Crystal record: Tm6MnGe2S14 (P3)

The starting structure is Materials Project mp-1216995.

VASP relaxed the atoms and the lattice in PBE, with PBE PAW potentials (S, Mn_pv, Ge_d, Tm_3), a 520 eV cutoff, Gaussian smearing of 0.05 eV and 3×3×4 k-points along the computed cell's own vectors. The spins are collinear and spin–orbit coupling is left out, so no moment has an orbital part. An atom's moment is the part within a sphere round it, so the atoms' moments needn't add up to the cell's. In a test, such moments on V to Ni lay typically 0.2 to 0.4 μB from measured ordered moments.

Computing times, on virtual CPUs of a shared Intel Xeon server
Method | k-points | Work | Runs | Total CPU time
PBE (VASP) | 3×3×4 | 1 cell of 23 atoms, relaxed | 6 | 2.5 h
A total includes any relaxation, mostly from another method's geometry, and further runs for band edges, spin states, other properties or references, whose cells and meshes can differ.

The 4f electrons of Tm are frozen in the core, as in Tm³⁺, so no computed moment includes theirs. By Hund's rules the free ion has 7 μB, from spin and orbit together, and a crystal's field can lower that. The PBE formation energy is against the pure elements, each relaxed by the same method. It includes the fitted corrections of Wang et al. (2021) that the Materials Project uses: −0.503 eV for each S. In a test on known compounds, such values lay typically 0.05 eV per atom from measured enthalpies, and over 0.18 in one case of ten. It doesn't show whether the crystal is stable against other compounds.

The crystal is trigonal (P3). Its 23-atom cell in JSON:
{"lattice_angstrom": [[9.6199, 0.0, 0.0], [-4.8099, 8.3311, 0.0], [0.0, 0.0, 5.9534]], "species": ["S", "S", "S", "S", "S", "S", "S", "S", "S", "S", "S", "S", "S", "S", "Mn", "Ge", "Ge", "Tm", "Tm", "Tm", "Tm", "Tm", "Tm"], "fractional": [[0.8126, 0.5739, 0.9987], [0.7613, 0.1874, 0.9987], [0.4261, 0.2387, 0.9987], [0.8558, 0.7593, 0.4897], [0.9035, 0.1442, 0.4897], [0.2407, 0.0965, 0.4897], [0.6667, 0.3333, 0.536], [0.0, 0.0, 0.0276], [0.0828, 0.5223, 0.3154], [0.4394, 0.9172, 0.3154], [0.4777, 0.5606, 0.3154], [0.5848, 0.8137, 0.7988], [0.2288, 0.4152, 0.7988], [0.1863, 0.7712, 0.7988], [0.3333, 0.6667, 0.5445], [0.6667, 0.3333, 0.1625], [0.0, 0.0, 0.6529], [0.9715, 0.4497, 0.736], [0.4782, 0.0285, 0.736], [0.5503, 0.5218, 0.736], [0.6918, 0.8796, 0.2276], [0.1878, 0.3082, 0.2276], [0.1204, 0.8122, 0.2276]]}

Spin moments in μB, without the 4f electrons of Tm, in the same order of atoms:
PBE: 0.00 0.00 0.00 0.00 0.00 0.00 0.00 0.00 0.03 0.03 0.03 0.03 0.03 0.03 4.13 0.00 0.00 0.02 0.02 0.02 0.04 0.04 0.04

Property | Method and value
Net spin moment of the 23-atom cell, without the 4f electrons of Tm | PBE gives 5.00 μB
Formation energy | PBE gives −1.772 eV/atom
Volume | PBE gives 20.74 Å³ per atom

In PBE the state given has parallel spins, and a gap at the computed k-points. Its spins started with sizes of 5 μB on Mn. The crystal was relaxed from a start with parallel spins. No other order was tried, so the true one is left open. The relaxation kept the symmetry of the atoms and their starting spins. Any distortions of under 0.02 Å were then averaged out.